Relaxed structures: Ba2ZrNbO6

The amount of Cl in Ba2ZrNbO6 was varied, by putting it in place of one O atom (next to 2 Zr) in cells of 20 and 10 atoms. In each cell the atoms and the lattice relaxed.

Cl substituting for O (next to 2 Zr) in Ba2ZrNbO6 (P4/mmm), 8.33% Cl, relaxed in PBEsol (Quantum ESPRESSO):
{"group": "Fmm2", "cell": {"a": 8.68, "b": 16.706, "c": 8.162}, "sites": [["Ba", "8c", 0, 0.1305, 0.5051], ["Ba", "8c", 0, 0.1445, 0.0127], ["Cl", "4a", 0, 0, 0.8026], ["Nb", "8b", 0.25, 0.25, 0.2539], ["O", "4a", 0, 0, 0.1828], ["O", "8b", 0.25, 0.25, 0.0028], ["O", "8c", 0, 0.2457, 0.7543], ["O", "8d", 0.1986, 0, 0.496], ["O", "16e", 0.2364, 0.1267, 0.2479], ["Zr", "8d", 0.2219, 0, 0.2397]]}

Cl substituting for O (next to 2 Zr) in Ba2ZrNbO6 (P4/mmm), 8.33% Cl, relaxed in PBE (SIESTA):
{"group": "Fmm2", "cell": {"a": 8.839, "b": 16.914, "c": 8.269}, "sites": [["Ba", "8c", 0, 0.1305, 0.5037], ["Ba", "8c", 0, 0.1445, 0.0127], ["Cl", "4a", 0, 0, 0.8013], ["Nb", "8b", 0.25, 0.25, 0.2535], ["O", "4a", 0, 0, 0.1901], ["O", "8b", 0.25, 0.25, 0.0022], ["O", "8c", 0, 0.2455, 0.7537], ["O", "8d", 0.2022, 0, 0.4965], ["O", "16e", 0.2359, 0.1266, 0.2476], ["Zr", "8d", 0.2218, 0, 0.2398]]}

Cl substituting for O (next to 2 Zr) in Ba2ZrNbO6 (P4/mmm), 16.7% Cl, relaxed in PBEsol (Quantum ESPRESSO):
10
Lattice="4.1316 0 0 0 4.9788 0 0 0 8.0966" pbc="T T T"
Zr 4.108 0.265 0.009
O 2.042 0.456 0.009
Cl 4.108 2.787 0.009
O 4.108 0.245 2.171
Ba 2.042 1.974 2.327
O 4.108 2.689 4.057
Nb 4.108 4.632 4.057
O 2.042 4.704 4.057
Ba 2.042 1.974 5.787
O 4.108 0.245 5.944

Cl substituting for O (next to 2 Zr) in Ba2ZrNbO6 (P4/mmm), 16.7% Cl, relaxed in PBE (SIESTA):
10
Lattice="4.1304 0 0 0 5.2019 0 0 0 8.2142" pbc="T T T"
Zr 4.107 0.266 0.009
O 2.042 0.647 0.009
Cl 4.107 2.95 0.009
O 4.107 0.224 2.197
Ba 2.042 2.004 2.381
O 4.107 2.837 4.116
Nb 4.107 4.806 4.116
O 2.042 4.901 4.116
Ba 2.042 2.004 5.851
O 4.107 0.224 6.036
